Relaxed structures from a DFT study of Nb on La's site in La2O3 (P-3m1)

They can include metastable forms and reference structures, such as a clean host or a free molecule. Learned potentials proposed many of the starting structures, and made any amorphous part.

A periodic cell (La23NbO36, charge +2), relaxed in r2SCAN:
60
Lattice="7.8705 0 -6.1266 -3.9353 6.8161 -6.1266 3.9353 6.8161 6.1266" pbc="T T T"
O 5.909 5.766 -8.392
O 1.922 5.868 -8.386
O 3.994 9.13 -8.38
La 3.938 4.602 -7.653
La 5.904 7.915 -7.536
La 2.006 8.022 -7.531
O 5.711 3.745 -6.228
O 3.945 6.916 -6.161
O 2.058 10.132 -6.154
O 2.112 3.486 -6.072
O -0.035 6.891 -6.055
O 5.901 10.29 -6.15
O 7.804 6.707 -6.038
La 3.969 2.361 -4.652
La -2.007 5.649 -4.681
La 5.981 12.554 -4.664
La 5.929 5.684 -4.606
La 0.031 8.976 -4.555
La 3.956 9.098 -4.553
La 7.886 9.108 -4.601
La 1.957 5.622 -4.536
O 6.431 1.482 -4.393
Nb 8.086 2.405 -4.287
O -0.015 4.541 -3.976
O 3.993 11.388 -3.995
O 7.846 11.361 -3.951
O 7.867 4.296 -3.899
O 3.969 4.592 -3.865
O 1.993 7.91 -3.884
O 5.91 7.968 -3.928
O -2.204 8.075 -3.919
O -0.01 2.238 -2.255
O 9.814 5.687 -2.265
O 1.997 12.482 -2.282
O 3.976 2.274 -2.173
O -0.006 8.98 -2.179
O 7.919 9.086 -2.175
O 5.99 5.695 -2.113
O 3.962 9.127 -2.099
O 1.969 5.577 -2.017
La 0.014 11.34 -1.554
La 3.959 11.419 -1.565
La 1.91 1.089 -1.534
La -0.123 4.496 -1.496
La 4.057 4.59 -1.502
La 2.004 7.917 -1.463
La 9.874 7.941 -1.492
La 5.96 7.993 -1.5
La 7.942 4.566 -1.392
O 0.101 13.338 -0.186
O 3.952 6.807 -0.013
O 8.028 6.858 0.033
O 1.927 10.273 0.008
O 1.258 3.004 0.289
La 1.949 5.719 1.483
La 5.928 5.695 1.478
La 3.954 9.101 1.474
O 3.896 4.467 1.995
O 1.979 7.927 2.115
O 5.957 7.973 2.105

A periodic cell (La23NbO36), relaxed in r2SCAN:
60
Lattice="7.8705 0 -6.1266 -3.9353 6.8161 -6.1266 3.9353 6.8161 6.1266" pbc="T T T"
O 5.97 5.713 -8.38
O 1.849 5.736 -8.334
O 3.928 9.155 -8.295
La 3.928 4.619 -7.719
La 5.812 7.926 -7.619
La 1.998 7.985 -7.634
O 5.61 3.589 -6.33
O 3.908 6.844 -6.247
O 5.853 10.155 -6.163
O 1.969 3.45 -6.121
O 1.994 10.202 -6.11
O 7.899 6.635 -6.03
O -0.047 6.917 -6.041
O 7.864 0.476 -5.743
La 3.884 2.354 -4.67
La 5.997 5.531 -4.622
La 1.946 5.684 -4.616
La -1.977 5.754 -4.602
La 7.862 9.031 -4.643
La 0.054 9.115 -4.631
La 3.957 9.096 -4.597
La 5.887 12.602 -4.569
Nb 7.876 1.85 -4.287
O 7.925 4.09 -4.068
O 7.842 11.352 -4.121
O 5.985 1.388 -4.022
O -0.035 4.544 -4.006
O 3.939 4.608 -3.96
O 5.895 7.878 -4.008
O -2.041 8.175 -3.999
O 3.906 11.4 -3.95
O 2.006 7.962 -3.944
O 7.84 9.102 -2.254
O -0.019 2.287 -2.194
O 3.964 2.267 -2.231
O 1.932 5.685 -2.208
O 6.05 5.663 -2.205
O 3.963 9.096 -2.161
O 9.869 5.697 -2.072
O -0.007 9.02 -2.126
O 1.9 12.567 -2.03
La 5.923 7.934 -1.555
La 1.997 1.275 -1.463
La 0 4.521 -1.464
La 3.961 4.57 -1.529
La 1.998 7.917 -1.504
La 9.806 8.052 -1.496
La 0.003 11.239 -1.481
La 3.89 11.366 -1.49
La 7.921 4.518 -1.447
O 2.288 3.544 -0.144
O 1.962 10.164 -0.063
O 3.992 6.775 -0.029
O 7.925 6.93 0.06
La 1.939 5.551 1.548
La 3.904 9.085 1.507
La 5.876 5.738 1.578
O 1.955 7.893 2.154
O 5.884 7.989 2.185
O 3.969 4.535 2.264

A periodic cell (La23NbO36, atomic moments summing to 1.5 μB), relaxed in r2SCAN:
60
Lattice="7.8705 0 -6.1266 -3.9353 6.8161 -6.1266 3.9353 6.8161 6.1266" pbc="T T T"
O 1.908 5.743 -8.356
O 5.923 5.73 -8.379
O 3.931 9.073 -8.298
La 3.926 4.579 -7.69
La 5.857 7.945 -7.614
La 1.954 7.987 -7.635
O 5.628 3.573 -6.286
O 3.931 6.82 -6.191
O 5.842 10.181 -6.166
O 1.976 3.46 -6.135
O 7.891 6.686 -6.055
O 0.002 6.893 -6.069
O 1.999 10.213 -6.142
O 7.859 0.382 -5.856
La 3.905 2.325 -4.635
La 5.953 5.577 -4.643
La -1.963 5.738 -4.63
La 1.958 5.693 -4.609
La 7.884 9.047 -4.619
La 0.012 9.111 -4.61
La 3.948 9.09 -4.592
La 5.868 12.571 -4.61
Nb 7.872 2.024 -4.389
O 7.91 4.126 -4.12
O 7.848 11.382 -4.091
O 5.964 1.268 -4.033
O -0.025 4.558 -3.986
O 5.906 7.908 -4.003
O -2.033 8.069 -4
O 3.936 4.591 -3.947
O 1.989 7.975 -3.939
O 3.907 11.388 -3.938
O -0.027 2.315 -2.176
O 3.948 2.266 -2.212
O 1.935 5.698 -2.189
O 6.035 5.66 -2.234
O 3.969 9.093 -2.152
O 7.862 9.088 -2.232
O 9.839 5.689 -2.095
O -0.005 9.056 -2.117
O 1.923 12.564 -2.028
La 5.936 7.923 -1.55
La 7.895 4.482 -1.489
La -0.01 4.555 -1.475
La 3.957 4.567 -1.52
La 1.999 7.938 -1.502
La 9.838 8.03 -1.46
La 0.005 11.289 -1.476
La 3.921 11.372 -1.498
La 1.957 1.261 -1.426
O 2.287 3.539 -0.104
O 3.986 6.769 -0.013
O 1.975 10.184 -0.038
O 7.858 6.878 0.055
La 1.961 5.59 1.536
La 3.919 9.099 1.52
La 5.885 5.74 1.58
O 1.974 7.907 2.159
O 5.877 7.99 2.201
O 3.961 4.546 2.27

A periodic cell (La23NbO36, charge -2), relaxed in r2SCAN:
60
Lattice="7.8705 0 -6.1266 -3.9353 6.8161 -6.1266 3.9353 6.8161 6.1266" pbc="T T T"
O 3.868 9.028 -8.523
O 5.915 5.746 -8.364
O 1.978 5.69 -8.289
La 3.952 4.549 -7.657
La 1.949 7.969 -7.733
La 5.901 8.014 -7.694
O 5.595 3.649 -6.21
O 5.815 10.134 -6.228
O 1.937 3.44 -6.096
O 0.022 6.758 -6.072
O 7.838 6.847 -6.093
O 3.998 6.887 -6.121
O 2.077 10.191 -6.143
La -1.991 5.63 -4.662
La 5.847 5.686 -4.658
La 3.923 2.341 -4.589
La 1.902 5.698 -4.596
La 7.904 9.021 -4.601
La 3.945 9.076 -4.625
La 0.054 9.175 -4.63
La 5.964 12.529 -4.63
Nb 8.614 2.707 -4.323
O 7.86 4.499 -4.083
O -2 7.984 -4.127
O 5.652 1.033 -3.972
O 4 11.348 -3.957
O 7.878 11.29 -3.957
O -0.018 4.526 -3.909
O 3.879 4.601 -3.893
O 1.993 7.946 -3.932
O 5.91 7.947 -3.93
O -0.034 2.272 -2.176
O 5.93 5.638 -2.216
O 9.817 5.763 -2.171
O 0.073 9.037 -2.185
O 7.889 9.037 -2.159
O 3.952 9.083 -2.153
O 2.038 12.536 -2.151
O 3.893 2.301 -2.077
O 1.914 5.688 -2.11
La 7.911 4.498 -1.552
La -0.017 11.363 -1.565
La 3.921 4.568 -1.476
La 1.987 7.942 -1.484
La 5.924 7.907 -1.505
La 3.966 11.363 -1.51
La 1.889 1.17 -1.378
La -0.043 4.508 -1.397
La 9.868 7.969 -1.385
O 7.817 6.775 -0.069
O -0.017 13.261 -0.103
O 2.024 3.473 0.027
O 3.987 6.808 -0.028
O 1.996 10.212 0.034
La 2.058 5.654 1.528
La 6.032 5.753 1.528
La 3.941 9.102 1.524
O 4.109 4.631 2.138
O 1.993 7.955 2.197
O 5.9 7.999 2.214

A periodic cell (La23NbO36, charge -2, atomic moments summing to 1.5 μB), relaxed in r2SCAN:
60
Lattice="7.8705 0 -6.1266 -3.9353 6.8161 -6.1266 3.9353 6.8161 6.1266" pbc="T T T"
O 1.893 5.704 -8.29
O 4.092 9.203 -8.173
O 5.942 5.645 -8.098
La 2.037 8.081 -7.806
La 3.856 4.658 -7.584
La 5.899 7.967 -7.615
O 3.876 6.914 -6.214
O 6.035 10.195 -6.057
O -0.203 6.822 -6.018
O 6.291 3.234 -5.784
La 3.911 2.269 -4.651
La 1.853 5.729 -4.671
La 3.939 9.039 -4.67
La -0.123 9.117 -4.654
La 6.001 5.563 -4.603
La 7.925 9.067 -4.554
La 5.951 12.4 -4.636
La -2.067 5.838 -4.525
O 5.847 1.039 -4.329
Nb 7.444 2.377 -4.16
O 3.881 4.588 -4.195
O 8.055 4.458 -4.011
O 5.958 7.942 -3.984
O 1.927 7.991 -4.033
O -2.177 8.171 -4.01
O 3.936 11.309 -4.02
O -0.078 4.57 -3.912
O 7.895 11.296 -3.829
O 3.88 2.178 -2.268
O 1.988 5.692 -2.281
O 5.907 5.772 -2.257
O -0.018 9.011 -2.213
O 3.929 9.061 -2.242
O 2.007 12.498 -2.235
O 0.015 2.261 -2.122
O 9.85 5.693 -2.108
O 7.935 9.138 -1.924
La 3.982 4.486 -1.643
La 1.965 7.932 -1.553
La 1.958 1.107 -1.47
La 7.818 4.601 -1.54
La 5.896 7.973 -1.505
La 0.027 11.323 -1.51
La 3.898 11.323 -1.542
La 0.123 4.496 -1.414
La 9.913 7.915 -1.348
O 2.271 3.586 -0.219
O 5.863 3.449 -0.114
O 1.944 10.135 -0.051
O 0.089 13.295 -0.098
O 7.742 6.749 -0.037
O 3.927 6.845 -0.01
O 5.742 10.268 -0.039
O 0.156 6.794 0.054
La 2.034 5.702 1.53
La 5.911 5.688 1.478
La 3.902 9.122 1.544
O 5.859 7.969 2.132
O 3.968 4.539 2.19
O 1.985 7.966 2.287

A periodic cell (La23NbO36, charge -1, atomic moments summing to 0.7 μB), relaxed in r2SCAN:
60
Lattice="7.8705 0 -6.1266 -3.9353 6.8161 -6.1266 3.9353 6.8161 6.1266" pbc="T T T"
O 3.959 6.912 -12.119
O 3.934 9.149 -8.517
O 1.88 5.679 -8.332
O 5.97 5.683 -8.323
La 3.937 4.588 -7.686
La 2.008 7.957 -7.665
La 5.85 7.952 -7.649
O 5.617 3.605 -6.271
O 3.899 6.941 -6.234
O 1.949 3.421 -6.09
O 0.05 6.877 -6.111
O 2.008 10.129 -6.138
O 5.804 10.17 -6.146
La 3.904 2.344 -4.668
La 0.033 9.142 -4.654
La -2.012 5.638 -4.59
La 5.936 5.629 -4.616
La 1.918 5.7 -4.596
La 7.855 8.99 -4.605
La 3.916 9.096 -4.621
La 5.899 12.449 -4.616
Nb 7.878 1.47 -4.321
O 5.958 1.191 -4.11
O -2.002 8.011 -4.059
O 3.897 4.599 -3.96
O 5.864 7.919 -3.956
O 7.849 11.241 -4.019
O -0.011 4.544 -3.935
O 7.929 4.799 -3.944
O 1.961 7.961 -3.92
O 3.901 11.367 -3.935
O 3.988 2.259 -2.255
O 1.925 5.704 -2.155
O -0.041 9.108 -2.186
O 7.854 9.058 -2.171
O 0.01 2.312 -2.148
O 5.926 5.687 -2.146
O 9.912 5.732 -2.058
O 3.922 9.1 -2.147
O 1.965 12.571 -2.091
La 7.901 4.555 -1.595
La 3.941 4.544 -1.525
La 1.932 7.963 -1.501
La 5.887 7.951 -1.51
La 0.03 11.346 -1.483
La 3.914 11.37 -1.491
La 2 1.235 -1.429
La -0.006 4.544 -1.395
La 9.859 8.038 -1.421
O 2.325 3.526 -0.109
O -0.029 6.878 -0.052
O 3.98 6.848 0.039
O 1.946 10.227 -0.017
O 7.842 6.854 0.058
La 2.027 5.673 1.538
La 5.934 5.758 1.531
La 3.944 9.094 1.528
O 4.01 4.573 2.238
O 1.988 7.956 2.209
O 5.901 7.996 2.213

A periodic cell (La23NbO36, charge +1, atomic moments summing to 0.7 μB), relaxed in r2SCAN:
60
Lattice="7.8705 0 -6.1266 -3.9353 6.8161 -6.1266 3.9353 6.8161 6.1266" pbc="T T T"
O 5.918 5.735 -8.401
O 1.889 5.767 -8.353
O 3.938 9.05 -8.327
La 3.918 4.592 -7.691
La 5.862 7.917 -7.551
La 1.955 7.992 -7.575
O 5.633 3.563 -6.304
O 3.931 6.826 -6.201
O 5.828 10.172 -6.167
O 2.001 3.465 -6.129
O 7.856 6.653 -6.057
O 2.004 10.181 -6.135
O -0.044 6.926 -6.041
O 7.868 0.567 -5.794
La 3.91 2.345 -4.657
La 5.966 5.564 -4.625
La -1.948 5.726 -4.635
La 1.965 5.682 -4.597
La 0.016 9.103 -4.61
La 3.946 9.09 -4.576
La 7.871 9.065 -4.631
La 5.839 12.581 -4.596
Nb 7.881 1.971 -4.331
O 7.919 4.047 -4.108
O 7.834 11.416 -4.119
O 6.058 1.346 -3.976
O -0.034 4.558 -4.004
O 5.902 7.897 -4.001
O -2.112 8.127 -3.952
O 3.947 4.598 -3.941
O 1.99 7.965 -3.933
O 3.908 11.396 -3.936
O 7.852 9.104 -2.256
O -0.027 2.304 -2.217
O 3.97 2.26 -2.236
O 1.934 5.681 -2.184
O 6.06 5.655 -2.211
O 9.844 5.679 -2.114
O -0.015 9.029 -2.12
O 3.966 9.094 -2.139
O 1.904 12.564 -2.036
La 5.933 7.928 -1.553
La 1.979 1.274 -1.479
La -0.024 4.536 -1.484
La 7.914 4.468 -1.478
La 3.962 4.56 -1.515
La 1.997 7.919 -1.498
La 9.819 8.035 -1.516
La 0.001 11.255 -1.494
La 3.907 11.375 -1.495
O 2.281 3.496 -0.111
O 3.982 6.752 -0.014
O 1.962 10.206 -0.042
O 7.949 6.91 0.079
La 1.964 5.578 1.52
La 3.916 9.091 1.494
La 5.874 5.738 1.574
O 1.956 7.899 2.126
O 5.892 7.991 2.166
O 3.963 4.531 2.255

A periodic cell (La23NbO36, charge +3, atomic moments summing to 0.9 μB), relaxed in r2SCAN:
60
Lattice="7.8705 0 -6.1266 -3.9353 6.8161 -6.1266 3.9353 6.8161 6.1266" pbc="T T T"
O 5.902 5.718 -8.368
O 1.933 5.892 -8.399
O 3.965 9.106 -8.408
La 3.882 4.598 -7.681
La 5.895 7.914 -7.535
La 2.001 8.019 -7.474
O 5.717 3.735 -6.263
O 5.895 10.274 -6.155
O 2.113 3.508 -6.102
O -0.034 6.881 -6.059
O 3.953 6.901 -6.148
O 2.051 10.154 -6.142
O 7.798 6.72 -6.043
La -1.985 5.635 -4.664
La 5.951 12.554 -4.675
O 6.457 1.527 -4.552
La 3.956 2.353 -4.632
La 5.928 5.719 -4.582
La 7.882 9.11 -4.599
La 1.981 5.628 -4.528
La 0.022 8.973 -4.543
La 3.952 9.113 -4.527
Nb 8.108 2.406 -4.297
O 0.004 4.54 -3.969
O 3.99 11.399 -3.977
O 7.86 4.288 -3.93
O 3.986 4.578 -3.874
O 1.988 7.915 -3.888
O -2.207 8.048 -3.915
O 5.908 7.979 -3.916
O 7.833 11.377 -3.95
O 9.814 5.683 -2.262
O 1.977 12.488 -2.261
O -0.011 2.234 -2.244
O 3.993 2.26 -2.176
O -0.015 8.983 -2.168
O 7.921 9.099 -2.169
O 5.999 5.702 -2.119
O 3.956 9.135 -2.077
O 1.99 5.576 -2.007
La 0 11.323 -1.569
La 3.952 11.431 -1.554
La 1.928 1.095 -1.547
La -0.071 4.5 -1.512
La 4.078 4.584 -1.506
La 2.005 7.915 -1.467
La 9.862 7.936 -1.516
La 5.954 7.997 -1.488
La 7.94 4.554 -1.409
O 0.098 13.34 -0.166
O 3.956 6.801 0.007
O 8.009 6.846 0.037
O 1.923 10.283 0.02
O 1.306 3.002 0.291
La 1.959 5.718 1.486
La 5.913 5.697 1.496
La 3.941 9.088 1.481
O 3.893 4.456 2.018
O 1.967 7.927 2.111
O 5.963 7.991 2.102

A periodic cell (La23NbO36, charge +3, atomic moments summing to 0.9 μB), relaxed in r2SCAN:
60
Lattice="7.8705 0 -6.1266 -3.9353 6.8161 -6.1266 3.9353 6.8161 6.1266" pbc="T T T"
O 3.955 9.204 -8.48
O 1.918 5.791 -8.269
O 5.904 5.639 -8.226
La 3.832 4.617 -7.634
La 5.805 7.942 -7.614
La 2.033 8.055 -7.61
O 3.958 6.967 -6.191
O 5.867 10.143 -6.211
O 2.071 10.194 -6.216
O 2.03 3.46 -6.123
O 7.904 6.718 -6.002
O -0.174 6.849 -6.035
O 6.493 3.2 -5.8
La 4.005 2.251 -4.591
La -2.006 5.607 -4.602
La 1.972 5.627 -4.574
La 6.012 5.755 -4.586
La -0.089 8.955 -4.605
La 7.922 9.094 -4.559
La 5.927 12.565 -4.575
La 3.942 9.077 -4.542
Nb 7.849 2.567 -4.427
O -2.443 8.008 -4.074
O 6.276 1.295 -4.041
O -0.002 4.53 -3.977
O 4.053 4.561 -4.032
O 3.981 11.357 -3.957
O 7.904 4.404 -3.865
O 1.939 7.907 -3.946
O 5.944 7.985 -3.889
O 7.809 11.36 -3.887
O 0.05 2.225 -2.253
O 3.95 2.282 -2.156
O 6.017 5.728 -2.163
O 9.881 5.66 -2.223
O -0.079 8.912 -2.241
O 1.952 12.443 -2.242
O 2.027 5.565 -2.097
O 3.923 9.079 -2.085
O 7.98 9.143 -2.037
La 4.113 4.596 -1.564
La 0.011 11.242 -1.568
La 1.948 1.052 -1.523
La 0.008 4.461 -1.493
La 1.961 7.884 -1.51
La 9.932 7.909 -1.493
La 5.962 8.009 -1.465
La 3.915 11.368 -1.514
La 7.956 4.564 -1.372
O 0.003 13.352 -0.179
O 3.97 6.754 0.006
O 1.856 10.234 0.015
O 8.03 6.84 0.079
O 1.425 3.103 0.35
La 5.912 5.648 1.505
La 2.001 5.698 1.507
La 3.972 9.065 1.488
O 3.923 4.416 2.044
O 5.982 7.94 2.112
O 2.001 7.93 2.164

A periodic cell (La23NbO36, charge +2), relaxed in r2SCAN:
60
Lattice="7.8705 0 -6.1266 -3.9353 6.8161 -6.1266 3.9353 6.8161 6.1266" pbc="T T T"
O 5.915 5.685 -8.38
O 1.862 5.788 -8.304
La 3.832 4.636 -7.695
La 5.856 7.858 -7.545
La 1.909 8.043 -7.547
O 3.935 9.087 -7.216
O 2.051 3.461 -6.204
O 4.078 6.476 -6.073
O 7.835 6.523 -6.105
O -0.236 6.99 -6.105
O 6.124 10.515 -6.068
O 7.851 0.581 -6.037
O 6.418 3.135 -6.038
Nb 7.871 2.272 -4.87
La 3.934 9.087 -4.662
La 7.897 9.212 -4.653
La 4.03 2.228 -4.64
La 2.066 5.596 -4.649
La 6.011 5.633 -4.614
La -1.982 5.783 -4.639
La -0.095 9.019 -4.616
La 5.892 12.611 -4.611
O -0.023 4.594 -4.129
O 4.062 4.482 -3.983
O 1.975 7.919 -4.032
O 5.928 7.976 -4.031
O 3.903 11.368 -4.034
O 7.86 11.496 -3.981
O 6.335 1.434 -3.837
O 7.915 4.019 -3.836
O -2.442 8.179 -3.836
O 0.001 2.274 -2.445
O 3.931 2.256 -2.255
O 9.826 5.689 -2.252
O 2.011 5.595 -2.213
O 6.051 5.72 -2.18
O -0.04 8.942 -2.181
O 7.926 9.165 -2.213
O 1.873 12.5 -2.214
O 3.936 9.088 -2.14
La 1.928 1.162 -1.633
La -0.006 4.5 -1.632
La 4.071 4.585 -1.57
La 1.997 7.87 -1.556
La 5.958 8.019 -1.552
La 9.886 7.972 -1.631
La -0.032 11.224 -1.565
La 3.853 11.374 -1.56
La 7.975 4.549 -1.418
O 3.938 6.718 -0.081
O 1.886 10.274 -0.077
O 8.142 6.929 0.021
O 1.472 3.099 0.088
O 5.537 3.454 0.054
La 3.939 9.088 1.358
La 1.88 5.619 1.488
La 5.786 5.639 1.473
O 1.942 7.907 1.999
O 5.957 7.948 1.998
O 3.82 4.467 2.146

A periodic cell (La23NbO36, charge +2), relaxed in r2SCAN:
60
Lattice="7.8705 0 -6.1266 -3.9353 6.8161 -6.1266 3.9353 6.8161 6.1266" pbc="T T T"
O 3.942 9.221 -8.444
O 1.92 5.793 -8.264
O 5.894 5.648 -8.183
La 3.829 4.623 -7.608
La 5.803 7.963 -7.602
La 2.036 8.063 -7.585
O 3.922 6.994 -6.189
O 2.087 10.222 -6.212
O 5.86 10.193 -6.184
O 2.023 3.477 -6.109
O 7.91 6.719 -5.964
O -0.173 6.842 -6.01
O 6.49 3.199 -5.772
La 4.014 2.257 -4.566
La 1.963 5.645 -4.563
La -2.029 5.665 -4.58
La 6.028 5.747 -4.587
La -0.112 8.964 -4.564
La 7.934 9.099 -4.554
La 5.943 12.577 -4.591
La 3.941 9.095 -4.537
Nb 7.881 2.546 -4.41
O 6.277 1.299 -4.006
O 4.05 4.575 -4.01
O -2.384 8.029 -3.99
O 7.912 4.401 -3.854
O -0.009 4.551 -3.949
O 1.94 7.922 -3.925
O 5.945 7.99 -3.887
O 3.978 11.371 -3.942
O 7.815 11.362 -3.863
O 0.049 2.242 -2.236
O 6.012 5.743 -2.165
O 9.855 5.67 -2.24
O -0.069 8.932 -2.206
O 1.961 12.464 -2.231
O 3.944 2.3 -2.134
O 2.019 5.579 -2.081
O 3.93 9.088 -2.083
O 7.983 9.143 -2.034
La 1.927 1.061 -1.475
La 0.001 4.465 -1.462
La 4.11 4.612 -1.536
La 1.961 7.909 -1.492
La 9.957 7.886 -1.454
La -0.007 11.296 -1.518
La 3.911 11.379 -1.501
La 7.957 4.576 -1.363
La 5.963 8.023 -1.448
O 0 13.363 -0.168
O 3.991 6.769 0.004
O 1.873 10.243 0.027
O 8.037 6.856 0.096
O 1.412 3.11 0.354
La 2 5.702 1.506
La 5.913 5.669 1.513
La 3.977 9.084 1.507
O 3.93 4.432 2.056
O 5.983 7.958 2.135
O 2.015 7.939 2.173

A periodic cell (La23NbO36), relaxed in r2SCAN:
60
Lattice="7.8705 0 -6.1266 -3.9353 6.8161 -6.1266 3.9353 6.8161 6.1266" pbc="T T T"
O 3.958 9.109 -8.515
O 5.906 5.744 -8.389
O 1.953 5.737 -8.268
La 1.963 8.008 -7.702
La 3.947 4.568 -7.648
La 5.909 7.98 -7.632
O 5.691 3.666 -6.273
O 5.861 10.159 -6.263
O 2.089 10.185 -6.173
O 1.953 3.442 -6.099
O -0.044 6.812 -6.073
O 7.826 6.803 -6.092
O 4.026 6.914 -6.15
La -2.006 5.63 -4.684
La 5.881 5.705 -4.651
La 3.945 2.327 -4.586
La 1.929 5.655 -4.591
La 0.06 9.059 -4.619
La 3.958 9.074 -4.622
La 7.906 9.077 -4.599
La 5.949 12.591 -4.609
Nb 8.501 2.65 -4.298
O -2.069 7.979 -4.053
O 7.848 4.476 -4.011
O 7.847 11.334 -3.956
O 4.01 11.359 -3.985
O 5.754 1.136 -3.93
O -0.017 4.537 -3.937
O 3.926 4.6 -3.898
O 2.001 7.908 -3.942
O 5.925 7.966 -3.935
O 0.014 2.276 -2.153
O 5.945 5.68 -2.176
O 9.831 5.744 -2.225
O 0.056 9.003 -2.224
O 3.95 9.082 -2.159
O 7.902 9.067 -2.164
O 2.015 12.471 -2.223
O 1.947 5.618 -2.075
O 3.858 2.336 -2.042
La -0.017 11.338 -1.564
La 1.915 1.055 -1.474
La -0.113 4.546 -1.472
La 4.011 4.615 -1.499
La 7.931 4.553 -1.482
La 2.003 7.926 -1.49
La 5.943 7.962 -1.507
La 3.966 11.35 -1.531
La 9.877 7.978 -1.412
O 0.034 13.31 -0.174
O 3.955 6.82 -0.025
O 7.894 6.791 -0.039
O 1.967 10.212 0.024
O 1.732 3.294 0.341
La 2.016 5.721 1.525
La 5.984 5.697 1.496
La 3.952 9.099 1.519
O 4.01 4.548 2.058
O 1.998 7.969 2.189
O 5.925 7.957 2.182

A periodic cell (La23NbO36), relaxed in r2SCAN:
60
Lattice="7.8705 0 -6.1266 -3.9353 6.8161 -6.1266 3.9353 6.8161 6.1266" pbc="T T T"
O 5.911 5.741 -8.372
O 1.905 5.795 -8.425
La 3.909 4.538 -7.668
La 5.896 7.951 -7.67
La 1.923 7.942 -7.548
O 3.903 9.039 -7.159
O 5.65 3.563 -6.3
O 2.024 3.441 -6.156
O -0.045 6.849 -6.142
O 7.807 6.766 -6.122
O 6.144 10.459 -6.128
O 3.878 6.465 -6.028
La -1.986 5.633 -4.688
La 5.826 5.663 -4.67
La 3.909 9.084 -4.7
La 7.864 9.109 -4.668
La 6.012 12.54 -4.708
La 4.043 2.283 -4.624
La 1.994 5.606 -4.583
La -0.012 9.081 -4.614
Nb 8.205 2.47 -4.466
O 3.962 11.345 -4.105
O 7.761 4.345 -4.04
O -0.024 4.523 -3.979
O 1.979 7.911 -3.978
O -2.231 7.951 -4.024
O 5.853 7.957 -4.036
O 7.904 11.351 -3.952
O 6.532 1.559 -3.934
O 3.952 4.504 -3.844
O 9.751 5.723 -2.305
O 7.856 9.026 -2.258
O 2.017 12.49 -2.298
O 3.942 2.218 -2.189
O 0.028 2.27 -2.244
O -0.008 8.994 -2.234
O 3.941 9.093 -2.157
O 1.939 5.601 -2.064
O 5.985 5.675 -2.123
La 1.922 1.075 -1.555
La 7.97 4.478 -1.562
La 5.914 7.979 -1.569
La -0.018 11.358 -1.587
La 3.945 11.374 -1.615
La -0.111 4.518 -1.514
La 4.011 4.559 -1.496
La 1.98 7.921 -1.534
La 9.869 7.987 -1.53
O 0.026 13.343 -0.21
O 3.94 6.802 -0.055
O 1.958 10.252 -0.059
O 5.571 3.432 0.087
O 8.147 6.978 0.099
O 1.668 3.221 0.328
La 5.893 5.675 1.442
La 3.967 9.092 1.447
La 1.934 5.713 1.467
O 3.889 4.581 2.098
O 1.992 7.965 2.077
O 5.949 7.967 2.083

A periodic cell (La23NbO36, charge -1, atomic moments summing to 0.7 μB), relaxed in r2SCAN:
60
Lattice="7.8705 0 -6.1266 -3.9353 6.8161 -6.1266 3.9353 6.8161 6.1266" pbc="T T T"
O 1.909 5.74 -8.353
O 6.019 5.782 -8.425
La 3.981 4.592 -7.716
La 2.003 7.982 -7.726
La 5.771 7.963 -7.749
O 3.893 9.16 -7.102
O 5.692 3.582 -6.347
O 2.007 3.42 -6.164
O 4.045 6.503 -6.138
O 0.015 6.917 -6.126
O 7.925 6.518 -5.996
O 6.137 10.463 -6.032
O 7.874 0.175 -5.909
La 3.887 2.337 -4.686
La 5.916 5.573 -4.704
La 1.996 5.711 -4.684
La -1.95 5.753 -4.653
La 4 9.139 -4.688
La 7.895 9.077 -4.67
La 0.064 9.195 -4.681
La 5.997 12.534 -4.618
Nb 7.88 1.886 -4.468
O 6.003 1.4 -4.112
O 0.007 4.545 -4.067
O 5.907 7.939 -4.078
O -2.039 8.208 -4.123
O 3.916 4.544 -3.958
O 2.032 8.027 -4.046
O 7.963 11.336 -4.004
O 3.931 11.402 -3.986
O 7.941 3.88 -3.865
O 6.03 5.692 -2.298
O 1.935 5.759 -2.278
O 7.877 9.058 -2.267
O -0.001 2.29 -2.226
O 3.988 2.258 -2.244
O 3.966 9.113 -2.157
O 9.802 5.711 -2.139
O -0.027 9.037 -2.149
O 1.956 12.575 -2.069
La 5.937 7.945 -1.596
La 2.008 7.965 -1.57
La 2.001 1.256 -1.487
La 0.03 4.546 -1.541
La 3.948 4.604 -1.544
La 9.849 8.03 -1.514
La 0.002 11.32 -1.477
La 3.929 11.388 -1.533
La 7.878 4.605 -1.417
O 2.227 3.597 -0.176
O 3.981 6.806 -0.064
O 1.964 10.196 -0.075
O 7.861 6.87 -0.03
O 5.625 3.697 0.085
La 1.905 5.56 1.548
La 5.857 5.724 1.545
La 3.925 9.087 1.461
O 1.989 7.899 2.118
O 5.894 8.011 2.169
O 3.916 4.584 2.293
